Relaxed structures: Ge2Si3

In Ge2Si3, one Si atom in 18 (site 4 of 6) was replaced by P, As or Sb. All runs used one cell of 30 atoms, in which the atoms and the lattice relaxed.

Ge2Si3 (Cm), relaxed in r2SCAN (VASP):
{"group": "Cm", "cell": {"a": 12.957, "b": 3.907, "c": 9.563, "beta": 119.47}, "sites": [["Ge", "2a", 0.0966, 0.5, 0.6478], ["Ge", "2a", 0.1981, 0, 0.2977], ["Ge", "2a", 0.3011, 0.5, 0.6978], ["Ge", "2a", 0.4045, 0, 0.8568], ["Si", "2a", 0.1041, 0.5, 0.9036], ["Si", "2a", 0.2012, 0, 0.0479], ["Si", "2a", 0.3005, 0.5, 0.4474], ["Si", "2a", 0.4001, 0, 0.1049], ["Si", "2a", 0.4966, 0.5, 0.4959], ["Si", "2a", 0.4972, 0.5, 0.2502]]}

Ge2Si3 (Cm), relaxed in LDA (CP2K):
{"group": "Cm", "cell": {"a": 12.814, "b": 3.865, "c": 9.457, "beta": 119.49}, "sites": [["Ge", "2a", 0.0971, 0.5, 0.648], ["Ge", "2a", 0.1984, 0, 0.298], ["Ge", "2a", 0.301, 0.5, 0.6982], ["Ge", "2a", 0.4039, 0, 0.8559], ["Si", "2a", 0.1036, 0.5, 0.9031], ["Si", "2a", 0.201, 0, 0.0481], ["Si", "2a", 0.3004, 0.5, 0.4477], ["Si", "2a", 0.4001, 0, 0.1043], ["Si", "2a", 0.497, 0.5, 0.4964], ["Si", "2a", 0.4975, 0.5, 0.2502]]}

P substituting for Si (site 4 of 6) in Ge2Si3 (Cm), 1 in 18, relaxed in r2SCAN (VASP) (doubtful):
30
Lattice="6.4638 -5.8717 0.0001 6.4638 5.8717 0.0001 -4.7007 0 8.2775" pbc="T T T"
Si 4.651 -3.914 0.796
Si 4.685 0.015 0.797
Si 4.685 3.899 0.797
Ge 7.017 -3.914 1.173
Ge 7.045 0.005 1.171
Ge 7.045 3.909 1.171
Ge 7.607 -1.968 2.496
Ge 1.143 0.011 2.496
Ge 7.597 1.957 2.499
Ge 3.546 -3.914 2.921
Ge 3.558 -0.021 2.918
Ge 3.558 3.936 2.918
Si 4.141 -1.966 4.194
Si -2.323 0.009 4.194
P 4.143 1.957 4.18
Si 6.444 -1.956 4.579
Si -0.02 -0.001 4.579
Si 6.42 1.957 4.588
Ge 0.578 -1.952 5.822
Ge 7.041 -0.006 5.823
Ge 0.619 1.957 5.792
Si 2.962 -1.973 6.212
Si -3.502 0.016 6.212
Si 2.998 1.957 6.202
Si 3.559 -3.914 7.403
Si 3.56 -0.012 7.38
Si 3.56 3.926 7.38
Si -0.618 -1.948 7.904
Si 5.846 -0.009 7.904
Si -0.595 1.957 7.875

P substituting for Si (site 4 of 6) in Ge2Si3 (Cm), 1 in 18, relaxed in PBE (VASP):
30
Lattice="6.5177 -5.9196 0.0023 6.5177 5.9196 0.0023 -4.7372 0 8.3583" pbc="T T T"
Si 4.682 -3.946 0.802
Si 4.719 0.015 0.802
Si 4.719 3.931 0.802
Ge 7.071 -3.946 1.176
Ge 7.101 0.005 1.175
Ge 7.101 3.941 1.175
Ge 7.666 -1.984 2.525
Ge 1.149 0.011 2.523
Ge 7.655 1.973 2.529
Ge 3.58 -3.946 2.953
Ge 3.594 -0.026 2.95
Ge 3.594 3.972 2.95
Si 4.182 -1.985 4.242
Si -2.336 0.012 4.24
P 4.183 1.973 4.228
Si 6.497 -1.973 4.629
Si -0.021 -0.001 4.627
Si 6.472 1.973 4.64
Ge 0.585 -1.967 5.887
Ge 7.103 -0.007 5.889
Ge 0.629 1.973 5.855
Si 2.995 -1.989 6.272
Si -3.523 0.016 6.269
Si 3.035 1.973 6.264
Si 3.596 -0.013 7.449
Si 3.596 3.959 7.449
Si 3.596 -3.946 7.471
Si -0.626 -1.964 7.986
Si 5.892 -0.009 7.989
Si -0.601 1.973 7.955

P substituting for Si (site 4 of 6) in Ge2Si3 (Cm), 1 in 18, relaxed in LDA (CP2K):
30
Lattice="6.4123 -5.7903 -0.0101 6.4123 5.7903 -0.0101 -4.6764 0 8.1812" pbc="T T T"
Si 4.62 -3.86 0.785
Si 4.656 0.017 0.787
Si 4.656 3.843 0.787
Ge 6.96 -3.86 1.15
Ge 6.991 0.006 1.15
Ge 6.991 3.854 1.15
Ge 7.546 -1.943 2.451
Ge 1.134 0.013 2.462
Ge 7.54 1.93 2.457
Ge 3.508 -3.86 2.873
Ge 3.517 -0.017 2.87
Ge 3.517 3.877 2.87
Si 4.102 -1.938 4.134
Si -2.31 0.008 4.144
P 4.103 1.93 4.115
Si 6.385 -1.929 4.504
Si -0.027 -0.001 4.514
Si 6.365 1.93 4.515
Ge 6.975 -0.007 5.742
Ge 0.6 1.93 5.718
Ge 0.563 -1.923 5.753
Si 2.921 -5.773 6.125
Si 2.921 -1.947 6.125
Si 2.953 1.93 6.114
Si 3.52 -3.86 7.314
Si 3.519 -0.013 7.289
Si 3.519 3.873 7.289
Si -0.627 -1.919 7.805
Si 5.786 -0.011 7.795
Si -0.602 1.93 7.772

As substituting for Si (site 4 of 6) in Ge2Si3 (Cm), 1 in 18, relaxed in r2SCAN (VASP):
30
Lattice="6.4745 -5.8896 0.0052 6.4745 5.8896 0.0052 -4.702 0 8.3088" pbc="T T T"
Si 4.672 -3.926 0.802
Si 4.686 0.004 0.783
Si 4.686 3.922 0.783
Ge 7.036 -3.926 1.188
Ge 7.045 0.003 1.19
Ge 7.045 3.924 1.19
Ge 7.608 -1.968 2.513
Ge 1.134 0.005 2.507
Ge 7.631 1.963 2.503
Ge 3.569 -3.926 2.933
Ge 3.546 -0.086 2.891
Ge 3.546 4.013 2.891
Si 4.152 -1.981 4.215
Si -2.322 0.018 4.209
As 4.145 1.963 4.19
Si 6.459 -1.962 4.607
Si -0.015 -0.001 4.602
Si 6.517 1.963 4.617
Ge 0.6 -1.953 5.846
Ge 0.604 1.963 5.83
Ge 7.075 -0.01 5.851
Si 2.981 -1.969 6.246
Si -3.493 0.006 6.24
Si 2.966 1.963 6.303
Si 3.559 -3.926 7.436
Si 3.571 -0.013 7.436
Si 3.571 3.939 7.436
Si -0.605 -1.966 7.926
Si 5.869 0.003 7.931
Si -0.608 1.963 7.913

As substituting for Si (site 4 of 6) in Ge2Si3 (Cm), 1 in 18, relaxed in PBE (VASP):
30
Lattice="6.5295 -5.9435 0.0083 6.5295 5.9435 0.0083 -4.738 0 8.3821" pbc="T T T"
Si 4.705 -3.962 0.806
Si 4.718 0.004 0.787
Si 4.718 3.958 0.787
Ge 7.094 -3.962 1.189
Ge 7.1 0.004 1.193
Ge 7.1 3.959 1.193
Ge 7.666 -1.985 2.539
Ge 1.137 0.004 2.531
Ge 7.695 1.981 2.529
Ge 3.579 -0.095 2.919
Ge 3.579 4.057 2.919
Ge 3.606 -3.962 2.964
As 4.186 1.981 4.234
Si 4.193 -2.002 4.259
Si -2.336 0.02 4.251
Si -0.016 -0.002 4.649
Si 6.513 -1.98 4.658
Si 6.58 1.981 4.669
Ge 0.612 -1.971 5.906
Ge 7.142 -0.01 5.915
Ge 0.611 1.981 5.889
Si 3.018 -1.987 6.303
Si -3.511 0.006 6.295
Si 2.999 1.981 6.37
Si 3.598 -3.962 7.496
Si 3.612 -0.014 7.5
Si 3.612 3.976 7.5
Si -0.61 -1.984 8.002
Si 5.92 0.003 8.011
Si -0.616 1.981 7.989

As substituting for Si (site 4 of 6) in Ge2Si3 (Cm), 1 in 18, relaxed in LDA (CP2K):
30
Lattice="6.4066 -5.8217 0.0024 6.4066 5.8217 0.0024 -4.6562 0 8.2133" pbc="T T T"
Si 4.627 -3.881 0.794
Si 4.642 0.005 0.776
Si 4.642 3.876 0.776
Ge 6.964 -3.881 1.178
Ge 6.975 0.003 1.182
Ge 6.975 3.879 1.182
Ge 7.53 -1.947 2.477
Ge 1.123 0.007 2.474
Ge 7.555 1.941 2.467
Ge 3.526 -3.881 2.894
Ge 3.502 -0.081 2.852
Ge 3.502 3.963 2.852
As 4.096 1.941 4.134
Si 4.105 -1.957 4.16
Si -2.302 0.017 4.158
Si 6.391 -1.939 4.547
Si -0.015 -0.001 4.544
Si 6.453 1.941 4.557
Ge 0.591 -1.93 5.777
Ge 6.997 -0.011 5.779
Ge 0.59 1.941 5.759
Si 2.942 -1.948 6.171
Si -3.464 0.007 6.169
Si 2.922 1.941 6.23
Si 3.517 -3.881 7.353
Si 3.528 -0.015 7.353
Si 3.528 3.896 7.353
Si -0.6 -1.942 7.832
Si 5.807 0.002 7.834
Si -0.602 1.941 7.818

Sb substituting for Si (site 4 of 6) in Ge2Si3 (Cm), 1 in 18, relaxed in r2SCAN (VASP):
30
Lattice="6.5273 -5.9104 -0.0076 6.5273 5.9104 -0.0076 -4.7569 0 8.3433" pbc="T T T"
Si 4.712 -0.009 0.742
Si 4.712 3.95 0.742
Si 4.73 -3.94 0.792
Ge 7.096 -3.94 1.173
Ge 7.073 -0.001 1.19
Ge 7.073 3.942 1.19
Ge 7.638 -1.969 2.506
Ge 1.111 -0.001 2.514
Ge 7.73 1.97 2.476
Ge 3.531 -0.178 2.819
Ge 3.531 4.118 2.819
Ge 3.621 -3.94 2.924
Si 4.184 -2.001 4.22
Si -2.343 0.031 4.228
Sb 4.175 1.97 4.186
Si 6.5 -1.968 4.614
Si -0.028 -0.002 4.622
Si 6.705 1.97 4.626
Ge 0.63 -1.947 5.872
Ge 7.157 -0.023 5.864
Ge 0.553 1.97 5.874
Si 3.012 -1.962 6.265
Si -3.515 -0.008 6.272
Si 2.899 1.97 6.428
Si 3.562 -3.94 7.452
Si 3.586 -0.021 7.491
Si 3.586 3.961 7.491
Si -0.62 -1.989 7.933
Si 5.907 0.019 7.925
Si -0.665 1.97 7.947

Sb substituting for Si (site 4 of 6) in Ge2Si3 (Cm), 1 in 18, relaxed in PBE (VASP):
30
Lattice="6.5676 -5.9666 -0.0032 6.5676 5.9666 -0.0032 -4.7805 0 8.4326" pbc="T T T"
Si 4.734 -0.01 0.747
Si 4.734 3.987 0.747
Si 4.751 -3.978 0.8
Ge 7.139 -3.978 1.18
Ge 7.116 -0.001 1.199
Ge 7.116 3.979 1.199
Ge 7.677 -1.988 2.54
Ge 1.11 -0.001 2.543
Ge 7.776 1.989 2.511
Ge 3.559 -0.188 2.852
Ge 3.559 4.166 2.852
Ge 3.653 -3.978 2.964
Sb 4.205 1.989 4.235
Si 4.215 -2.022 4.275
Si -2.353 0.033 4.278
Si 6.542 -1.987 4.675
Si -0.026 -0.002 4.678
Si 6.755 1.989 4.689
Ge 0.637 -1.965 5.943
Ge 7.205 -0.024 5.94
Ge 0.561 1.989 5.944
Si 3.043 -1.981 6.336
Si -3.525 -0.008 6.339
Si 2.931 1.989 6.504
Si 3.59 -3.978 7.527
Si 3.616 -0.022 7.571
Si 3.616 4 7.571
Si -0.621 -2.008 8.026
Si 5.947 0.019 8.023
Si -0.668 1.989 8.036

Sb substituting for Si (site 4 of 6) in Ge2Si3 (Cm), 1 in 18, relaxed in LDA (CP2K):
30
Lattice="6.4631 -5.8333 -0.0111 6.4631 5.8333 -0.0111 -4.7147 0 8.2513" pbc="T T T"
Si 4.673 -0.007 0.738
Si 4.673 3.896 0.738
Si 4.69 -3.889 0.788
Ge 7.029 -3.889 1.163
Ge 7.007 -0.001 1.179
Ge 7.007 3.89 1.179
Ge 7.655 1.944 2.441
Ge 7.566 -1.944 2.472
Ge 1.103 -0.001 2.483
Ge 3.49 -0.174 2.782
Ge 3.49 4.063 2.782
Ge 3.576 -3.889 2.886
Sb 4.131 1.944 4.136
Si 4.138 -1.975 4.166
Si -2.325 0.031 4.178
Si 6.433 -1.942 4.552
Si -0.03 -0.002 4.563
Si 6.638 1.944 4.563
Ge 0.618 -1.922 5.804
Ge 7.081 -0.023 5.793
Ge 0.541 1.944 5.804
Si 2.972 -1.937 6.189
Si -3.491 -0.008 6.2
Si 2.859 1.944 6.351
Si 3.521 -3.889 7.371
Si 3.546 -0.022 7.412
Si 3.546 3.911 7.412
Si -0.616 -1.963 7.841
Si 5.847 0.019 7.83
Si -0.661 1.944 7.852
